Relaxed structures: HfZrSi2O8

In HfZrSi2O8, every Si atom was replaced by V, Ru or W. Each began in the structure of HfZrSi2O8, and the atoms and the lattice relaxed within its symmetry.

HfZrV2O8 (C222), spin-polarized, unstable to distortion according to a learned potential, relaxed in PBEsol (VASP):
{"group": "C222", "cell": {"a": 5.436, "b": 9.986, "c": 5.435}, "sites": [["Hf", "2b", 0, 0.5, 0], ["O", "4g", 0, 0.2831, 0], ["O", "4h", 0, 0.2197, 0.5], ["O", "8l", 0.2495, 0.4431, 0.7513], ["V", "4k", 0.25, 0.25, 0.7496], ["Zr", "2d", 0, 0, 0.5]]}

HfZrV2O8 (C222), held on the lattice of HfZrSi2O8, spin-polarized, relaxed in PBEsol (VASP):
{"group": "C222", "cell": {"a": 5.254, "b": 9.837, "c": 5.254}, "sites": [["Hf", "2d", 0, 0, 0.5], ["O", "4g", 0, 0.277, 0], ["O", "4h", 0, 0.2197, 0.5], ["O", "8l", 0.2499, 0.4425, 0.7486], ["V", "4k", 0.25, 0.25, 0.7505], ["Zr", "2b", 0, 0.5, 0]]}
